Relaxed structures: Hg2OCl

One point defect at a time was put into Hg2OCl: O vacancy; Hg vacancy (5-fold site). The perfect cell has 32 atoms. Its lattice was held, and the atoms relaxed.

Hg2OCl (C2/c), relaxed in r2SCAN:
{"group": "C2/c", "cell": {"a": 12.033, "b": 5.957, "c": 9.61, "beta": 105.43}, "sites": [["Cl", "8f", 0.1924, 0.2881, 0.6436], ["Hg", "4c", 0.25, 0.25, 0], ["Hg", "4e", 0, 0.4094, 0.75], ["Hg", "8f", 0.0494, 0.1927, 0.3956], ["O", "8f", 0.0791, 0.177, 0.9385]]}

Hg2OCl (started in C2/c), relaxed in PBEsol (doubtful: it relaxed to a cell whose proportions differ from the given one's by over 8%):
{"group": "P-1", "cell": {"a": 5.95, "b": 6.668, "c": 9.493, "alpha": 103.67, "beta": 90.0, "gamma": 116.5}, "sites": [["Cl", "2i", 0.1027, 0.614, 0.3565], ["Cl", "2i", 0.4889, 0.3861, 0.1436], ["Hg", "1c", 0, 0.5, 0], ["Hg", "1h", 0.5, 0.5, 0.5], ["Hg", "2i", 0.1434, 0.896, 0.604], ["Hg", "2i", 0.2475, 0.1042, 0.896], ["Hg", "2i", 0.4074, 0, 0.25], ["O", "2i", 0.0954, 0.8425, 0.0608], ["O", "2i", 0.2529, 0.1575, 0.4391]]}

Hg2OCl (started in C2/c), relaxed in r2SCAN+D3(BJ):
{"group": "P-1", "cell": {"a": 5.93, "b": 6.669, "c": 9.549, "alpha": 103.63, "beta": 90.0, "gamma": 116.4}, "sites": [["Cl", "2i", 0.0927, 0.611, 0.8545], ["Cl", "2i", 0.4815, 0.3892, 0.6457], ["Hg", "1e", 0.5, 0.5, 0], ["Hg", "1g", 0, 0.5, 0.5], ["Hg", "2i", 0.1436, 0.8995, 0.1043], ["Hg", "2i", 0.2445, 0.1005, 0.396], ["Hg", "2i", 0.409, 0, 0.7501], ["O", "2i", 0.0979, 0.8432, 0.5613], ["O", "2i", 0.2548, 0.1568, 0.9389]]}

Hg2OCl (started in C2/c), relaxed in HSE06:
{"group": "P-1", "cell": {"a": 5.982, "b": 6.774, "c": 9.638, "alpha": 104.18, "beta": 90.0, "gamma": 116.2}, "sites": [["Cl", "2i", 0.1061, 0.6228, 0.8603], ["Cl", "2i", 0.4834, 0.3769, 0.6394], ["Hg", "1e", 0.5, 0.5, 0], ["Hg", "1g", 0, 0.5, 0.5], ["Hg", "2i", 0.1417, 0.9014, 0.104], ["Hg", "2i", 0.2398, 0.0985, 0.3956], ["Hg", "2i", 0.4075, 0, 0.7499], ["O", "2i", 0.095, 0.8376, 0.5628], ["O", "2i", 0.2574, 0.1625, 0.937]]}

A neutral O vacancy in Hg2OCl (C2/c), 32-atom cell, relaxed in r2SCAN:
31
Lattice="6.0167 -2.9785 0.0014 3.4576 2.9785 9.2648 -6.0167 -8.9356 -0.0014" pbc="T T T"
Hg 3.042 -7.385 0.001
O -1.061 -10.895 0.518
O -1.08 -4.787 0.597
Hg -0.762 -6.932 0.93
Hg 5.197 -4.11 1.086
Cl -4.035 -7.241 1.3
Cl 1.977 -4.196 1.373
Hg -0.57 -9.406 2.116
Hg -0.626 -3.346 2.52
Cl 2.771 -7.171 3.279
Cl 3.117 -1.408 3.336
Hg -0.575 -7.12 3.646
Hg 5.709 -3.554 3.838
O -0.193 -4.908 4.046
Hg 7.556 -1.712 4.451
Hg 1.731 -4.55 4.613
O -2.505 -7.027 5.102
O 3.626 -4.073 5.229
Hg -2.285 -4.86 5.582
Hg 3.547 -1.92 5.838
Cl 0.598 -7.852 5.856
Cl 0.728 -1.947 6.031
Hg 3.981 0.58 6.88
Hg 4.105 -5.468 6.963
Cl 7.508 -1.68 7.947
Cl 1.534 -4.808 7.961
Hg -1.624 -4.885 8.231
Hg 4.393 -1.714 8.386
O 4.601 -4.005 8.663
O 4.605 1.879 8.658
Hg 6.507 1.43 9.195

A neutral O vacancy in Hg2OCl (C2/c), 32-atom cell, relaxed in PBEsol (doubtful: it relaxed to a cell whose proportions differ from the given one's by over 8%):
31
Lattice="5.9677 -2.9749 0.0109 3.4441 2.9749 9.1624 -5.9677 -8.9247 -0.0109" pbc="T T T"
Hg -2.937 -4.452 0.014
O -1.032 -10.857 0.54
O -1.059 -4.876 0.622
Hg -0.761 -7.093 0.946
Hg 5.115 -4.11 1.035
Cl -3.912 -7.197 1.208
Cl 1.952 -4.107 1.353
Hg -0.451 -9.551 2.31
Hg -0.629 -3.391 2.434
Cl 2.747 -7.092 3.253
Cl 2.997 -1.323 3.304
Hg -0.529 -7.13 3.635
Hg 5.69 -3.644 3.718
O -0.196 -4.908 4.012
Hg 7.454 -1.62 4.319
Hg 1.719 -4.516 4.552
O -2.505 -7.018 5.036
O 3.609 -4.025 5.146
Hg -2.276 -4.854 5.506
Hg 3.521 -1.88 5.743
Cl 0.605 -7.859 5.833
Cl 0.692 -1.85 5.899
Hg 3.959 0.584 6.825
Hg 4.084 -5.443 6.86
Cl 1.57 -4.769 7.838
Cl 7.457 -1.721 7.898
Hg -1.601 -4.848 8.136
Hg 4.333 -1.747 8.307
O 4.587 -4.017 8.591
O 4.584 1.903 8.575
Hg 0.517 -7.449 9.12

A neutral O vacancy in Hg2OCl (C2/c), 32-atom cell, relaxed in r2SCAN+D3(BJ):
31
Lattice="5.973 -2.9652 0.0101 3.4459 2.9652 9.2189 -5.973 -8.8957 -0.0101" pbc="T T T"
Hg -2.938 -4.415 0.006
O -1.027 -10.829 0.531
O -1.051 -4.809 0.613
Hg -0.739 -6.985 0.935
Hg 5.163 -4.1 1.054
Cl -3.929 -7.222 1.272
Cl 1.978 -4.166 1.379
Hg -0.496 -9.438 2.22
Hg -0.627 -3.344 2.49
Cl 2.727 -7.142 3.248
Cl 3.017 -1.374 3.309
Hg -0.57 -7.095 3.642
Hg 5.662 -3.568 3.777
O -0.207 -4.886 4.032
Hg 7.453 -1.647 4.404
Hg 1.717 -4.522 4.584
O -2.508 -6.997 5.07
O 3.614 -4.046 5.182
Hg -2.28 -4.838 5.549
Hg 3.543 -1.899 5.788
Cl 0.612 -7.766 5.876
Cl 0.72 -1.876 5.979
Hg 4.093 -5.441 6.915
Hg 3.961 0.576 6.852
Cl 1.542 -4.748 7.88
Cl 7.448 -1.67 7.899
Hg -1.594 -4.852 8.185
Hg 4.364 -1.72 8.349
O 4.587 -4.001 8.63
O 4.582 1.873 8.628
Hg 0.514 -7.452 9.167

A neutral O vacancy in Hg2OCl (C2/c), 32-atom cell, relaxed in HSE06:
31
Lattice="6.0776 -2.9912 -0.0144 3.4684 2.9912 9.2633 -6.0776 -8.9736 0.0144" pbc="T T T"
Hg 3.036 -7.395 0.007
O -1.119 -10.947 0.498
O -1.151 -4.783 0.615
Hg -0.811 -6.901 0.934
Hg 5.174 -4.12 1.052
Cl -4.178 -7.214 1.311
Cl 1.958 -4.16 1.36
Hg -0.633 -9.4 2.017
Hg -0.656 -3.37 2.516
Cl 2.829 -7.129 3.309
Cl 3.324 -1.481 3.359
Hg -0.598 -7.155 3.652
Hg 6.037 -3.627 3.696
O -0.216 -4.939 4.037
Hg 1.658 1.257 4.47
Hg 1.664 -4.572 4.689
O -2.479 -7.038 5.145
O 3.518 -4.098 5.347
Hg -2.279 -4.86 5.576
Cl 0.597 -8.043 5.756
Hg 3.546 -1.976 5.872
Cl 0.689 -1.956 6.007
Hg 4.03 0.563 6.864
Hg 4.09 -5.475 6.994
Cl 1.498 -4.837 8.036
Cl 7.59 -1.722 7.987
Hg -1.665 -4.907 8.24
Hg 4.4 -1.717 8.412
O 4.669 1.905 8.578
O 4.614 -3.999 8.676
Hg 0.469 -7.532 9.143

A neutral Hg vacancy (5-fold site) in Hg2OCl (C2/c), 32-atom cell, relaxed in r2SCAN:
31
Lattice="6.0167 -2.9785 0.0014 3.4576 2.9785 9.2648 -6.0167 -8.9356 -0.0014" pbc="T T T"
Hg 2.994 -7.385 0.059
Hg 2.983 -1.537 0.123
O -1.086 -10.89 0.575
Hg -0.464 -6.865 0.723
O -1.165 -4.786 0.723
Hg 5.154 -4.071 1.135
Cl -4.044 -7.039 1.344
Cl 2.189 -4.194 1.514
Hg -0.621 -9.343 2.123
Hg -0.516 -3.512 2.342
Cl 2.68 -0.875 3.069
Cl 2.556 -7.219 3.486
Hg -0.743 -7.037 3.472
Hg 5.723 -4.244 3.82
O -0.205 -4.972 4.105
O 5.709 -1.969 4.056
Hg 1.602 -10.329 4.538
Hg 1.768 -4.654 4.605
O -2.495 -6.904 5.044
O 3.695 -4.173 5.201
Hg 3.733 -1.922 5.171
Hg -2.116 -4.774 5.624
Cl 1.213 -1.786 6.017
Cl 0.145 -8.261 6.161
Hg 4.134 -5.457 7.01
Hg 3.915 0.805 7.036
Cl 1.485 -4.918 7.902
Cl 7.698 -1.955 7.915
Hg -1.582 -4.83 8.334
O 4.65 -4 8.519
O 4.54 1.983 8.928

A neutral Hg vacancy (5-fold site) in Hg2OCl (C2/c), 32-atom cell, relaxed in PBEsol (doubtful: it relaxed to a cell whose proportions differ from the given one's by over 8%):
31
Lattice="5.9677 -2.9749 0.0109 3.4441 2.9749 9.1624 -5.9677 -8.9247 -0.0109" pbc="T T T"
Hg 2.918 -7.375 0.102
Hg 2.937 -1.519 0.116
O -1.09 -10.878 0.545
Hg -0.619 -6.927 0.723
O -1.186 -4.812 0.708
Hg 5.052 -4.072 1.132
Cl -3.986 -7.044 1.31
Cl 2.205 -4.114 1.549
Hg -0.582 -9.357 2.109
Hg -0.49 -3.523 2.286
Cl 2.7 -0.826 3.061
Cl 2.486 -7.184 3.482
Hg -0.625 -7.049 3.474
Hg -0.207 -1.277 3.76
O 5.739 -1.969 3.941
O -0.161 -4.96 4.057
Hg 1.662 -10.291 4.435
Hg 1.806 -4.594 4.551
O -2.415 -6.851 4.995
Hg 3.765 -1.874 5.118
O 3.724 -4.102 5.152
Hg -2.054 -4.719 5.534
Cl 1.168 -1.811 5.931
Cl 0.062 -8.448 6.095
Hg 4.133 -5.416 6.949
Hg 3.826 0.763 6.96
Cl 1.469 -4.933 7.783
Cl 7.601 -2.002 7.863
Hg -1.564 -4.814 8.227
O 4.574 -3.965 8.473
O 4.486 1.985 8.805

A neutral Hg vacancy (5-fold site) in Hg2OCl (C2/c), 32-atom cell, relaxed in r2SCAN+D3(BJ):
31
Lattice="5.973 -2.9652 0.0101 3.4459 2.9652 9.2189 -5.973 -8.8957 -0.0101" pbc="T T T"
Hg 2.957 -7.324 0.048
Hg 2.962 -1.54 0.122
O -1.067 -10.848 0.569
Hg -0.503 -6.841 0.715
O -1.155 -4.752 0.683
Hg 5.105 -4.067 1.138
Cl -3.991 -7.011 1.343
Cl 2.168 -4.202 1.478
Hg -0.619 -9.306 2.115
Hg -0.508 -3.506 2.324
Cl 2.651 -0.91 3.053
Cl 2.543 -7.191 3.458
Hg -0.705 -7.011 3.46
Hg 5.675 -4.232 3.819
O -0.192 -4.948 4.087
O 5.66 -1.951 4.058
Hg 1.601 -10.29 4.517
Hg 1.774 -4.617 4.585
O -2.456 -6.884 5.017
O 3.69 -4.128 5.186
Hg 3.722 -1.873 5.209
Hg -2.102 -4.755 5.595
Cl 1.214 -1.78 6.008
Cl 0.21 -8.183 6.135
Hg 4.119 -5.432 6.98
Hg 3.915 0.768 7.001
Cl 1.461 -4.908 7.836
Cl 7.642 -1.939 7.857
Hg -1.554 -4.81 8.292
O 4.604 -3.945 8.46
O 4.51 1.96 8.881
